Relaxed structures from a DFT study of As on O's site in GeO2 (P3121)

They can include metastable forms and reference structures, such as a clean host or a free molecule. Learned potentials proposed many of the starting structures, and made any amorphous part.

A periodic cell (AsGe24O47, charge +5), relaxed in r2SCAN:
72
Lattice="-4.9875 -8.6387 0 -9.9751 0 0 0 0 -11.3487" pbc="T T T"
Ge -3.499 -5.94 -11.298
O -1.66 -0.405 -10.97
O -6.666 -0.103 -10.967
O -3.928 -4.261 -10.938
O -8.97 -4.812 -10.576
O -11.187 -2.918 -10.091
O -6.163 -2.733 -10.02
O -8.61 -7.451 -9.859
O -13.704 -6.996 -9.899
Ge -2.842 -0.481 -9.711
Ge -12.713 -8.416 -9.593
Ge -4.553 -3.305 -9.61
Ge -10.252 -4.255 -9.502
O -8.832 -1.1 -9.184
O -11.297 -5.579 -9.018
O -3.676 -1.82 -9.004
As -7.758 -6.48 -8.316
O -7.03 -8.209 -8.166
O -11.698 -8.232 -8.124
O -4.553 -4.211 -8.073
O -9.42 -3.734 -8.021
Ge -8.764 -2.126 -7.782
Ge -11.17 -6.645 -7.647
O -9.347 -6.727 -7.195
O -4.485 -7.251 -6.872
O -7.295 -2.439 -6.927
O -2.225 -3.092 -6.772
Ge -3.961 -3.344 -6.683
O -10.071 -1.281 -6.703
Ge -5.972 -8.136 -6.622
O -7.001 -6.539 -6.347
O -11.949 -5.978 -6.212
O -4.649 -1.842 -6.124
Ge -13.569 -6.333 -5.634
Ge -1.264 -2.185 -5.644
Ge -6.343 -1.794 -5.605
Ge -8.588 -6.282 -5.528
O -4.301 -4.64 -5.332
O -1.828 -0.447 -5.258
O -9.147 -4.69 -5.152
O -6.783 -0.162 -5.154
O -6.462 -2.993 -4.3
O -8.859 -7.405 -4.239
O -13.809 -7.169 -4.121
O -11.033 -2.934 -4.12
Ge -5.332 -4.202 -3.757
Ge -12.739 -8.525 -3.684
Ge -10.1 -4.374 -3.662
Ge -7.727 -8.611 -3.648
O -6.246 -5.646 -3.361
O -8.715 -1.341 -3.442
O -11.157 -5.712 -3.294
O -3.676 -1.388 -3.316
O -6.515 -8.225 -2.462
O -4.196 -3.926 -2.463
O -11.751 -8.249 -2.272
O -9.048 -3.999 -2.312
Ge -8.443 -2.364 -2.018
Ge -5.964 -6.627 -1.887
Ge -3.546 -2.403 -1.852
Ge -11.087 -6.69 -1.809
O -1.846 -2.653 -1.505
O -6.753 -2.49 -1.541
O -4.301 -6.676 -1.353
O -9.404 -7.048 -1.348
O -9.247 -1.648 -0.614
O -6.859 -6.092 -0.458
O -4.334 -1.584 -0.472
O -11.777 -5.828 -0.447
Ge -10.91 -1.935 -0.186
Ge -6.101 -1.694 -0.117
Ge -8.539 -6.294 -0.044

A periodic cell (AsGe54O107, charge +5), relaxed in r2SCAN:
162
Lattice="7.4813 -4.3193 -11.3487 0 8.6387 -11.3487 7.4813 4.3193 11.3487" pbc="T T T"
O 7.948 5.747 -18.203
O 7.419 3.073 -17.958
Ge 6.484 4.856 -17.901
O 5.535 3.853 -16.651
O 6.184 1.36 -15.576
O 8.725 5.792 -15.502
Ge 7.233 -0.011 -15.07
Ge 4.569 4.266 -15.055
Ge 9.725 4.382 -15.046
O 6.276 7.203 -14.826
O 8.643 3.057 -14.657
O 11.263 7.364 -14.558
O 5.77 4.68 -13.878
O 8.239 0.429 -13.714
O 10.781 4.682 -13.688
Ge 6.415 6.245 -13.314
Ge 8.868 2 -13.243
Ge 11.405 6.25 -13.196
O 3.125 6.098 -12.854
O 5.482 1.655 -12.771
O 8.059 5.92 -12.797
O 5.584 6.994 -11.958
O 7.987 2.699 -11.871
O 10.557 6.825 -11.749
Ge 6.286 2.446 -11.418
Ge 3.907 6.798 -11.425
Ge 8.859 6.508 -11.326
O 5.626 4.014 -10.971
O 3.299 8.385 -10.958
O 8.632 0.021 -10.885
O 10.696 3.89 -10.876
O 8.305 8.114 -10.854
O 13.185 8.234 -10.911
O 11.262 1.305 -10.001
O 6.341 1.377 -9.999
O 8.547 5.392 -9.984
O 3.65 5.762 -10.012
O 13.661 5.775 -9.958
O 8.819 -2.711 -9.919
Ge 8.019 1 -9.564
Ge 4.633 4.373 -9.55
Ge 12.087 8.28 -9.588
Ge 2.322 8.834 -9.565
Ge 9.558 4.001 -9.54
Ge 7.254 8.564 -9.517
O 3.615 3.004 -9.087
O 1.129 7.592 -9.108
O 8.751 2.526 -9.022
O 6.175 7.285 -9.009
O 10.97 7.158 -8.925
O 10.446 4.419 -8.057
O 5.577 4.69 -8.09
O 3.301 9.042 -8.1
O 8.334 8.994 -8.146
O 12.957 9.164 -8.125
O 8.135 0.109 -8.022
Ge 1.228 6.531 -7.731
Ge 3.814 2.022 -7.636
Ge 11.039 5.971 -7.57
Ge 6.257 6.236 -7.593
O 5.458 1.71 -7.097
O 12.756 5.786 -7.141
O 7.909 5.964 -7.053
O 2.742 6.193 -6.972
Ge 8.764 1.032 -6.667
O 10.473 1.347 -6.72
O 5.438 -2.188 -6.255
O 10.515 -1.622 -6.316
O 5.412 7.017 -6.253
O 3.033 2.739 -6.223
O 12.976 2.662 -6.188
O 10.396 6.804 -6.17
O 7.943 2.447 -6.064
Ge 13.584 6.429 -5.766
Ge 8.96 -2.019 -5.673
Ge 6.216 2.419 -5.673
Ge 1.361 2.508 -5.723
Ge 3.77 6.832 -5.683
Ge 8.711 6.626 -5.633
Ge 3.809 -1.946 -5.496
Ge 11.385 2.324 -5.54
O 8.285 -0.32 -5.341
O 10.697 3.906 -5.167
O 0.653 4.042 -5.211
O 5.718 4.022 -5.203
O 8.207 8.248 -5.193
O 3.119 8.403 -5.203
O 3.346 -0.328 -5.146
O 6.047 1.238 -4.344
O 1.218 1.431 -4.326
O 3.629 5.743 -4.305
O 10.923 9.791 -4.322
O 6.241 10.057 -4.251
O 8.577 5.555 -4.236
O 11.338 1.398 -4.038
Ge 7.188 0.032 -3.823
Ge 2.261 0.143 -3.769
Ge 9.66 4.249 -3.776
Ge 4.689 4.429 -3.81
Ge 7.234 8.685 -3.782
Ge 12.373 0.024 -3.655
O 3.711 3.039 -3.352
O 11.159 7.15 -3.358
O 8.72 2.832 -3.313
O 6.157 7.376 -3.332
O 13.651 3.026 -3.185
O 8.272 0.257 -2.47
O 3.295 0.463 -2.392
O 5.717 4.751 -2.415
O 8.298 9.061 -2.418
O 13.445 0.367 -2.286
O 10.635 4.594 -2.33
Ge 8.922 10.642 -1.972
Ge 8.906 1.808 -1.895
Ge 3.97 2.028 -1.925
Ge 11.274 6.161 -1.867
Ge 6.374 6.31 -1.942
Ge 13.962 1.979 -1.786
O 5.653 1.737 -1.48
O 3.065 6.058 -1.457
O 8.059 6.134 -1.47
O 5.616 10.301 -1.444
O 10.549 1.478 -1.286
O 0.683 1.97 -1.309
O 8.114 11.346 -0.558
O 8.146 2.506 -0.478
O 3.247 2.753 -0.492
O 5.595 6.996 -0.513
O 10.503 6.992 -0.522
O 13.058 2.55 -0.36
Ge 3.932 6.69 -0.05
Ge 6.466 11.01 -0.091
Ge 6.444 2.366 -0.029
Ge 11.353 2.387 -0.04
Ge 1.576 2.684 0.048
Ge 8.811 6.832 -0.042
O 5.928 3.965 0.478
O 8.234 8.388 0.546
O 10.795 3.915 0.586
O 8.6 5.715 1.321
O 6.248 1.286 1.359
O 11.334 1.323 1.558
Ge 4.856 4.326 1.83
Ge 9.636 4.426 1.837
Ge 7.151 8.71 1.906
O 3.817 2.985 2.303
O 8.655 3.028 2.282
O 6.125 7.379 2.384
As 12.175 2.277 3.1
O 5.785 4.708 3.286
O 10.663 4.737 3.252
O 8.031 9.262 3.349
Ge 3.991 1.956 3.712
Ge 8.749 1.976 3.666
Ge 6.341 6.299 3.77
O 10.62 1.932 4.138
O 8.037 6.139 4.218
O 5.641 1.768 4.285
O 8.149 2.607 5.179
Ge 6.439 2.462 5.703
O 5.813 4.023 6.21
O 8.743 3.071 7.977

A periodic cell (AsGe24O47, charge +5), relaxed in r2SCAN:
72
Lattice="-4.9875 -8.6387 0 -9.9751 0 0 0 0 -11.3487" pbc="T T T"
Ge -10.944 -1.968 -11.344
O -3.682 -4.347 -11.039
O -9.054 -4.837 -10.917
O -6.852 -0.269 -10.871
O -1.609 -0.408 -10.832
Ge -4.364 -3.087 -10.104
O -6.239 -2.976 -10.001
O -8.637 -7.385 -9.877
O -13.764 -6.978 -9.911
O -11.097 -3.023 -9.925
Ge -10.117 -4.444 -9.595
Ge -12.863 -8.411 -9.49
Ge -2.633 -0.097 -9.461
O -3.598 -1.687 -9.116
O -8.98 -1.096 -9.066
O -11.196 -5.608 -8.9
As -6.65 -4.005 -8.421
O -8.837 -3.817 -8.386
O -4.604 -3.778 -8.315
O -11.805 -8.282 -8.095
O -1.883 -0.106 -7.872
Ge -8.825 -2.158 -7.704
Ge -11.154 -6.741 -7.543
Ge -3.639 -2.516 -7.429
O -7.02 -2.541 -7.274
O -9.522 -7.074 -7.004
O -2.025 -2.866 -6.918
O -4.598 -7.32 -6.816
Ge -6.276 -7.721 -6.577
O -4.526 -1.593 -6.259
O -7.078 -6.205 -6.204
O -12.06 -5.997 -6.234
O -9.561 -1.708 -6.206
Ge -6.168 -1.853 -5.68
Ge -8.767 -6.285 -5.629
Ge -3.683 -6.332 -5.623
Ge -11.165 -2.072 -5.562
O -9.418 -4.693 -5.276
O -4.387 -4.724 -5.348
O -6.91 -0.343 -5.272
O -1.751 -0.343 -5.201
O -6.393 -3.036 -4.427
O -8.831 -7.299 -4.188
O -13.797 -7.261 -4.129
O -11.356 -3.006 -4.115
Ge -5.29 -4.316 -3.871
Ge -10.346 -4.444 -3.775
Ge -7.794 -0.004 -3.739
Ge -7.738 -8.513 -3.591
O -8.851 -1.381 -3.414
O -11.279 -5.846 -3.308
O -6.282 -5.643 -3.295
O -3.773 -1.233 -3.154
O -4.248 -3.909 -2.502
O -11.69 -8.434 -2.359
O -6.496 -8.254 -2.402
O -9.273 -4.089 -2.427
Ge -8.67 -2.494 -2.069
Ge -10.987 -6.871 -1.888
Ge -5.928 -6.646 -1.879
Ge -3.59 -2.43 -1.872
O -6.96 -2.691 -1.571
O -9.304 -7.206 -1.411
O -4.239 -6.738 -1.41
O -1.953 -2.612 -1.312
O -9.29 -1.812 -0.549
O -11.659 -6.12 -0.432
O -6.791 -6.126 -0.427
O -4.61 -1.972 -0.308
Ge -6.465 -1.809 -0.178
Ge -8.477 -6.436 -0.052
Ge -13.368 -6.066 -0.027

A periodic cell (AsGe54O107, charge +5), relaxed in r2SCAN:
162
Lattice="7.4813 -4.3193 -11.3487 0 8.6387 -11.3487 7.4813 4.3193 11.3487" pbc="T T T"
O 7.954 5.697 -18.155
Ge 6.271 5.286 -17.987
O 7.979 2.654 -17.579
Ge 6.364 2.25 -17.068
O 5.804 4.01 -16.628
O 3.653 5.644 -15.609
O 6.205 1.42 -15.535
O 8.745 5.752 -15.445
Ge 7.201 0.024 -15.064
Ge 4.722 4.365 -15.113
Ge 9.724 4.356 -14.986
O 6.225 7.242 -14.711
O 11.264 7.309 -14.558
O 8.581 3.138 -14.358
O 8.225 0.395 -13.676
O 10.837 4.642 -13.664
O 5.76 4.677 -13.741
Ge 8.913 1.905 -13.169
Ge 11.446 6.224 -13.178
Ge 6.385 6.273 -13.237
O 5.543 1.682 -12.799
O 3.1 6.051 -12.801
O 8.023 5.91 -12.716
O 5.552 7.012 -11.872
O 10.559 6.855 -11.781
O 7.939 2.319 -11.552
Ge 6.097 2.51 -11.399
Ge 3.85 6.859 -11.43
Ge 8.878 6.615 -11.339
O 8.664 -0.171 -10.891
O 10.817 3.871 -10.907
O 3.184 8.404 -10.933
O 5.712 4.08 -10.818
O 8.25 8.172 -10.848
O 13.252 8.212 -10.807
Ge 8.201 1.204 -9.998
O 8.644 5.444 -10
O 3.641 5.856 -9.972
O 8.74 -2.831 -9.869
O 11.293 1.284 -9.938
O 6.301 1.364 -9.894
O 13.735 5.602 -9.924
Ge 9.827 4.257 -9.533
Ge 7.212 8.599 -9.486
Ge 2.228 8.699 -9.468
Ge 4.674 4.577 -9.432
Ge 12.201 8.468 -9.425
O 8.935 2.65 -9.046
O 3.653 3.171 -9.05
O 11.154 7.109 -9.001
O 6.163 7.285 -8.962
O 1.167 7.375 -8.989
As 5.856 0.333 -8.333
O 3.651 0.518 -8.337
O 7.939 0.571 -8.206
O 3.264 8.98 -8.065
O 8.238 8.973 -8.098
O 10.631 4.525 -8.007
O 5.692 4.742 -8.018
O 13.222 8.666 -7.984
Ge 3.661 2.18 -7.631
Ge 1.4 6.296 -7.615
Ge 11.3 6.113 -7.548
Ge 6.347 6.317 -7.498
Ge 8.949 1.834 -7.343
O 5.496 1.761 -7.207
O 3.049 6.043 -7.056
O 12.958 5.813 -7.017
O 8.01 5.992 -7.042
O 10.571 1.467 -6.929
O 5.455 -1.846 -6.212
O 10.498 -1.687 -6.249
O 13.113 2.564 -6.21
O 7.986 2.769 -6.243
O 10.535 6.891 -6.175
O 3.047 2.66 -6.1
O 5.513 7.001 -6.104
Ge 3.75 -1.923 -5.658
Ge 8.86 6.686 -5.656
Ge 8.91 -2.011 -5.618
Ge 11.498 2.284 -5.602
Ge 1.332 2.436 -5.598
Ge 6.379 2.444 -5.614
Ge 3.834 6.752 -5.638
O 8.178 -0.411 -5.329
O 10.724 3.833 -5.277
O 5.619 3.948 -5.257
O 3.206 -0.315 -5.24
O 0.692 4.01 -5.156
O 8.271 8.27 -5.193
O 3.082 8.26 -5.133
O 6.154 1.216 -4.413
O 8.714 5.582 -4.279
O 11.308 1.325 -4.15
O 1.207 1.39 -4.199
O 3.651 5.678 -4.236
O 6.204 9.968 -4.247
Ge 9.744 4.222 -3.855
Ge 7.265 -0.06 -3.84
Ge 2.249 0.034 -3.767
Ge 4.701 4.355 -3.762
Ge 7.262 8.645 -3.787
Ge 12.347 -0.031 -3.685
O 11.261 7.252 -3.437
O 8.737 2.872 -3.341
O 3.72 2.976 -3.302
O 6.269 7.27 -3.319
O 8.704 11.645 -3.316
O 13.671 3.011 -3.206
O 8.285 0.291 -2.456
O 10.803 4.599 -2.482
O 3.343 0.346 -2.42
O 5.828 4.656 -2.444
O 8.304 8.993 -2.402
O 13.427 0.341 -2.335
Ge 11.331 6.194 -2.026
Ge 8.955 1.834 -1.918
Ge 3.985 1.906 -1.913
Ge 6.508 6.204 -1.945
Ge 8.889 10.576 -1.915
Ge 13.984 1.929 -1.825
O 5.683 1.685 -1.501
O 10.616 1.536 -1.395
O 0.716 1.874 -1.357
O 8.166 5.947 -1.406
O 5.634 10.296 -1.362
O 3.07 5.958 -1.307
O 10.64 6.895 -0.562
O 8.166 2.535 -0.5
O 3.261 2.607 -0.464
O 5.696 6.892 -0.526
O 8.116 11.261 -0.482
O 13.135 2.523 -0.392
Ge 6.465 2.352 -0.059
Ge 11.45 2.206 0
Ge 4.062 6.641 0
Ge 8.958 6.705 -0.025
Ge 6.458 10.989 0.032
Ge 1.594 2.459 0.054
O 5.859 3.932 0.443
O 10.894 3.83 0.462
O 8.353 8.263 0.488
O 6.223 1.321 1.356
O 8.891 5.67 1.42
O 11.286 1.277 1.503
Ge 9.832 4.245 1.783
Ge 4.867 4.242 1.868
Ge 7.317 8.602 1.883
O 6.303 7.235 2.339
O 3.752 2.982 2.366
O 8.768 3.049 2.442
O 5.867 4.61 3.279
O 8.309 9.01 3.29
Ge 6.478 6.186 3.744
Ge 3.916 1.902 3.758
Ge 8.832 1.889 3.783
O 5.568 1.664 4.294
O 10.51 1.665 4.272
O 8.167 6.043 4.271
O 8.051 2.608 5.182
Ge 6.38 2.377 5.692
O 5.764 3.951 6.181

A periodic cell (AsGe24O47, charge +5), relaxed in r2SCAN:
72
Lattice="-4.9875 -8.6387 0 -9.9751 0 0 0 0 -11.3487" pbc="T T T"
Ge -13.396 -6.188 -11.302
Ge -10.899 -2.007 -11.329
O -9.195 -4.744 -10.908
O -1.568 -0.407 -10.882
O -6.718 -0.341 -10.946
O -3.587 -4.503 -10.772
Ge -4.415 -3.196 -10.057
O -6.173 -3.016 -10.08
O -13.799 -7.283 -9.971
O -8.683 -7.333 -9.953
O -11.102 -2.966 -9.86
Ge -2.721 -0.082 -9.637
Ge -7.785 -0.013 -9.56
Ge -10.17 -4.426 -9.485
O -3.65 -1.663 -9.248
O -8.673 -1.477 -9.092
O -11.307 -5.675 -9.027
O -11.852 -8.339 -8.086
O -9.084 -4.105 -8.08
O -4.399 -3.629 -8.083
O -2.246 -0.188 -7.883
Ge -8.598 -2.481 -7.666
Ge -11.307 -6.729 -7.627
Ge -3.438 -2.11 -7.475
As -5.858 -4.42 -7.333
O -4.859 -7.253 -7.021
O -9.722 -7.049 -6.965
O -6.83 -2.768 -6.97
O -1.963 -2.789 -6.876
Ge -6.481 -7.812 -6.632
O -12.314 -5.905 -6.408
O -9.389 -1.708 -6.281
O -4.445 -1.367 -6.256
O -7.235 -6.291 -6.185
Ge -3.88 -6.383 -5.802
Ge -6.08 -1.628 -5.662
Ge -8.934 -6.289 -5.614
O -4.863 -4.743 -5.648
Ge -10.961 -2.074 -5.579
O -6.94 -0.167 -5.309
O -9.438 -4.669 -5.203
O -1.679 -0.359 -5.229
O -13.944 -7.189 -4.254
O -6.245 -2.728 -4.306
O -8.909 -7.384 -4.23
O -11.283 -2.922 -4.101
Ge -12.86 -8.537 -3.791
Ge -5.37 -4.163 -3.841
Ge -10.328 -4.37 -3.684
Ge -7.728 -8.507 -3.621
O -8.882 -1.304 -3.443
O -11.302 -5.76 -3.287
O -6.323 -5.509 -3.299
O -3.7 -1.246 -3.154
O -4.027 -3.945 -2.738
O -6.485 -8.153 -2.467
O -11.77 -8.346 -2.431
O -9.197 -4.005 -2.4
Ge -8.621 -2.385 -2.063
Ge -11.028 -6.834 -1.894
Ge -5.982 -6.551 -1.879
Ge -3.47 -2.481 -1.918
O -6.906 -2.622 -1.652
O -9.322 -7.091 -1.463
O -4.294 -6.628 -1.422
O -1.847 -2.703 -1.326
O -9.269 -1.722 -0.555
O -6.859 -6.029 -0.451
O -11.704 -6.183 -0.412
O -4.47 -2.111 -0.406
Ge -6.323 -1.936 -0.169
Ge -8.557 -6.292 -0.08

A periodic cell (AsGe54O107, charge +5), relaxed in r2SCAN:
162
Lattice="7.4813 -4.3193 -11.3487 0 8.6387 -11.3487 7.4813 4.3193 11.3487" pbc="T T T"
O 7.669 5.755 -18.31
Ge 6.033 5.164 -18.005
O 7.849 2.699 -17.651
Ge 6.28 2.189 -17.082
O 5.688 3.942 -16.624
O 8.554 5.812 -15.551
O 6.22 1.368 -15.547
Ge 7.273 0.005 -15.087
Ge 4.594 4.338 -15.113
Ge 9.607 4.446 -15.028
O 6.071 7.348 -14.677
O 11.204 7.394 -14.566
O 8.534 3.18 -14.404
O 5.715 4.707 -13.825
O 8.307 0.422 -13.719
O 10.695 4.765 -13.702
Ge 6.283 6.286 -13.25
Ge 8.932 1.962 -13.202
Ge 11.375 6.307 -13.19
O 5.546 1.722 -12.832
O 3.044 6.02 -12.767
O 7.964 6.012 -12.82
O 10.474 6.942 -11.801
O 5.483 6.954 -11.841
O 8 2.348 -11.618
Ge 6.134 2.47 -11.386
Ge 8.786 6.666 -11.397
Ge 3.802 6.721 -11.336
O 10.822 3.941 -10.933
O 5.696 4.071 -10.876
O 8.116 8.198 -10.887
O 13.185 8.192 -10.799
O 3.2 8.297 -10.848
O 8.802 -0.148 -10.678
O 8.558 5.466 -10.085
Ge 8.097 1.241 -9.992
O 8.664 -2.875 -9.913
O 6.332 1.415 -9.939
O 11.3 1.363 -9.93
O 3.589 5.645 -9.933
O 13.696 5.587 -9.925
Ge 9.773 4.321 -9.609
Ge 12.036 8.398 -9.494
Ge 7.065 8.58 -9.518
Ge 2.159 8.677 -9.476
Ge 4.694 4.392 -9.423
O 8.892 2.71 -9.093
O 11.039 6.996 -9.066
O 3.869 2.876 -9.003
O 6.031 7.248 -9.004
O 1.117 7.337 -9.014
O 8.043 8.947 -8.094
O 8.076 0.682 -8.007
O 10.467 4.522 -8.008
O 5.679 4.693 -7.998
O 12.944 8.534 -7.961
O 3.088 9.06 -8.018
Ge 3.811 1.85 -7.595
Ge 1.33 6.279 -7.622
Ge 11.196 6.094 -7.546
Ge 6.239 6.314 -7.518
As 6.592 -0.121 -7.279
Ge 9.018 2.137 -7.346
O 7.916 6.047 -7.06
O 10.316 10.235 -7.073
O 12.84 5.742 -7.003
O 2.964 6.078 -7.02
O 5.63 1.495 -6.904
O 10.584 1.631 -6.879
O 10.204 -1.532 -6.362
O 3.119 2.564 -6.161
O 13.151 2.606 -6.156
O 7.976 2.94 -6.206
O 10.441 6.934 -6.207
O 5.258 -1.975 -6.137
O 5.42 7.052 -6.138
Ge 8.674 -2.054 -5.762
Ge 1.401 2.424 -5.662
Ge 8.765 6.735 -5.672
O 7.62 -0.428 -5.599
Ge 6.363 2.625 -5.565
Ge 3.749 6.831 -5.632
Ge 11.528 2.413 -5.547
O 3.138 -0.349 -5.198
O 0.766 4.001 -5.183
O 10.74 3.96 -5.244
O 5.545 4.099 -5.234
O 8.198 8.319 -5.19
O 2.986 8.361 -5.167
O 8.639 5.62 -4.299
O 10.953 9.892 -4.252
O 1.171 1.42 -4.23
O 6.153 1.489 -4.249
O 3.58 5.798 -4.195
O 6.119 10.003 -4.228
O 11.279 1.434 -4.117
Ge 7.056 0.064 -3.79
Ge 9.71 4.306 -3.84
Ge 7.189 8.683 -3.781
Ge 2.167 0.054 -3.75
Ge 12.296 0.058 -3.661
Ge 4.614 4.455 -3.726
O 8.704 2.936 -3.373
O 11.192 7.205 -3.41
O 3.643 3.061 -3.282
O 6.213 7.292 -3.32
O 8.648 11.646 -3.3
O 13.665 3.068 -3.186
O 8.367 0.301 -2.673
O 3.262 0.392 -2.417
O 10.736 4.61 -2.434
O 5.764 4.703 -2.42
O 8.225 9.01 -2.389
O 13.402 0.396 -2.328
Ge 8.922 1.864 -1.98
Ge 11.319 6.184 -1.964
Ge 3.911 1.95 -1.924
Ge 6.485 6.241 -1.936
Ge 8.844 10.578 -1.899
Ge 13.915 1.995 -1.791
O 5.607 1.676 -1.517
O 10.558 1.552 -1.408
O 3.103 6.035 -1.35
O 8.144 5.961 -1.422
O 5.545 10.307 -1.356
O 0.651 1.993 -1.334
O 8.077 2.484 -0.565
O 5.702 6.939 -0.506
O 10.605 6.896 -0.521
O 8.056 11.276 -0.482
O 13.034 2.549 -0.368
O 3.223 2.587 -0.433
Ge 6.389 2.349 -0.076
Ge 11.343 2.243 0.019
Ge 4.056 6.693 -0.006
Ge 8.923 6.671 -0.001
Ge 6.404 10.976 0.033
Ge 1.55 2.508 0.085
O 5.812 3.937 0.438
O 10.72 3.826 0.475
O 8.308 8.239 0.491
O 6.101 1.322 1.335
O 8.795 5.652 1.439
O 11.144 1.221 1.465
Ge 9.724 4.225 1.865
Ge 4.832 4.291 1.863
Ge 7.272 8.581 1.88
O 3.679 3.051 2.348
O 8.604 2.969 2.35
O 6.233 7.249 2.374
O 10.858 4.561 3.236
O 5.803 4.631 3.302
O 8.254 8.991 3.298
Ge 8.656 1.875 3.734
Ge 3.76 1.988 3.745
Ge 6.454 6.197 3.772
O 8.141 6.015 4.263
O 5.36 1.702 4.374
O 7.91 2.629 5.141
Ge 11.002 2.333 5.698
Ge 6.26 2.418 5.712
O 5.665 4.002 6.187

A periodic cell (AsGe54O107, charge +4, atomic moments summing to 0.9 μB), relaxed in r2SCAN:
162
Lattice="7.4813 -4.3193 -11.3487 0 8.6387 -11.3487 7.4813 4.3193 11.3487" pbc="T T T"
Ge 6.593 5.087 -17.876
O 7.69 2.816 -17.708
O 5.447 3.781 -16.615
O 8.71 5.787 -15.618
Ge 7.181 -0.004 -15.051
Ge 4.546 4.215 -15.089
Ge 9.691 4.379 -15.109
O 6.278 7.203 -14.859
O 8.598 3.083 -14.652
O 11.254 7.369 -14.558
O 5.698 4.681 -13.863
O 8.201 0.449 -13.704
O 10.737 4.692 -13.741
Ge 6.354 6.243 -13.337
Ge 8.842 2.019 -13.25
Ge 11.369 6.241 -13.204
O 5.456 1.671 -12.763
O 8.004 5.937 -12.818
O 3.062 6.096 -12.811
O 5.531 7.024 -11.99
O 7.97 2.699 -11.859
O 10.504 6.819 -11.773
Ge 6.264 2.464 -11.415
Ge 3.87 6.809 -11.408
Ge 8.811 6.514 -11.347
Ge 9.029 -1.663 -11.232
O 5.594 4.026 -10.963
O 10.695 3.904 -10.876
O 8.267 8.117 -10.855
O 13.153 8.254 -10.878
O 3.247 8.377 -10.901
O 8.608 0.002 -10.837
O 11.241 1.306 -10.002
O 6.338 1.415 -9.981
O 8.526 5.395 -10.004
O 3.649 5.775 -9.989
O 8.797 -2.75 -9.862
O 13.647 5.758 -9.917
Ge 8.018 1.042 -9.553
Ge 9.575 4.053 -9.525
Ge 4.626 4.388 -9.525
Ge 12.074 8.431 -9.544
Ge 7.242 8.576 -9.503
Ge 2.289 8.789 -9.477
O 8.775 2.563 -9.013
O 3.591 3.036 -9.045
O 6.157 7.306 -8.983
O 1.131 7.552 -8.953
O 11.014 7.234 -8.9
As 4.689 -1.891 -8.175
O 12.95 9.362 -8.157
O 10.485 4.496 -8.069
O 5.609 4.69 -8.088
O 3.33 9.05 -8.061
O 8.329 9.01 -8.142
O 8.119 0.181 -7.994
Ge 3.778 2.041 -7.605
Ge 11.126 6.034 -7.567
Ge 6.27 6.241 -7.579
Ge 1.282 6.398 -7.631
O 5.428 1.719 -7.083
O 12.835 5.849 -7.141
O 7.932 5.98 -7.069
O 8.002 -2.55 -7.027
O 2.892 6.096 -7.035
Ge 8.764 1.124 -6.664
O 10.475 1.408 -6.732
O 5.363 -1.948 -6.321
O 10.653 -1.605 -6.244
O 3.003 2.721 -6.175
O 12.998 2.665 -6.171
O 10.421 6.806 -6.157
O 5.455 6.991 -6.203
O 7.917 2.527 -6.07
Ge 9.031 -1.924 -5.724
Ge 6.194 2.431 -5.665
Ge 1.33 2.498 -5.679
Ge 13.644 6.47 -5.72
Ge 3.793 6.784 -5.684
Ge 8.738 6.624 -5.643
Ge 3.751 -1.89 -5.473
Ge 11.404 2.342 -5.528
O 8.359 -0.234 -5.312
O 10.703 3.914 -5.154
O 0.641 4.04 -5.175
O 5.665 4.017 -5.181
O 8.219 8.239 -5.18
O 3.112 8.35 -5.236
O 3.264 -0.286 -5.093
O 6.057 1.238 -4.346
O 1.157 1.44 -4.269
O 8.564 5.545 -4.254
O 3.611 5.738 -4.273
O 10.952 9.83 -4.304
O 6.22 10.022 -4.252
O 13.551 5.604 -4.222
O 11.333 1.386 -4.049
Ge 7.201 0.033 -3.828
Ge 9.655 4.254 -3.773
Ge 4.648 4.409 -3.777
Ge 7.226 8.659 -3.78
Ge 2.187 0.145 -3.707
Ge 12.374 0.025 -3.638
O 8.703 2.836 -3.327
O 3.669 3.023 -3.313
O 11.025 7.199 -3.275
O 6.153 7.346 -3.327
O 13.639 3.002 -3.157
O 8.245 0.269 -2.446
O 5.69 4.725 -2.391
O 8.258 9.049 -2.398
O 13.42 0.368 -2.25
O 3.23 0.457 -2.333
O 10.618 4.593 -2.321
Ge 8.891 1.825 -1.899
Ge 3.921 2.018 -1.879
Ge 6.359 6.284 -1.934
Ge 8.86 10.63 -1.921
Ge 11.239 6.164 -1.842
Ge 13.93 1.982 -1.74
O 5.613 1.735 -1.46
O 3.036 6.066 -1.451
O 8.042 6.085 -1.459
O 5.567 10.296 -1.403
O 10.539 1.528 -1.318
O 0.647 1.963 -1.246
O 8.12 2.518 -0.484
O 10.482 6.937 -0.454
O 5.576 6.98 -0.514
O 8.052 11.336 -0.512
O 3.213 2.751 -0.446
O 13.013 2.578 -0.334
Ge 6.423 2.369 -0.022
Ge 11.303 2.408 -0.019
Ge 3.91 6.695 -0.049
Ge 8.777 6.809 -0.032
Ge 6.399 11.018 -0.04
O 5.911 3.97 0.486
O 10.713 3.955 0.549
O 8.172 8.373 0.484
O 6.231 1.295 1.37
O 8.552 5.734 1.362
O 11.214 1.376 1.527
Ge 4.842 4.337 1.838
Ge 9.602 4.439 1.846
Ge 7.159 8.696 1.898
O 3.81 2.995 2.324
O 8.604 3.061 2.314
O 6.122 7.37 2.385
O 5.769 4.717 3.296
O 10.637 4.759 3.257
O 8.153 9.13 3.292
Ge 4.033 1.962 3.725
Ge 8.743 1.991 3.681
Ge 6.347 6.303 3.775
O 10.585 1.981 4.16
O 5.696 1.786 4.271
O 8.03 6.108 4.257
O 8.161 2.594 5.217
Ge 6.45 2.454 5.728
O 5.845 4.019 6.247
O 8.679 3.065 8.028
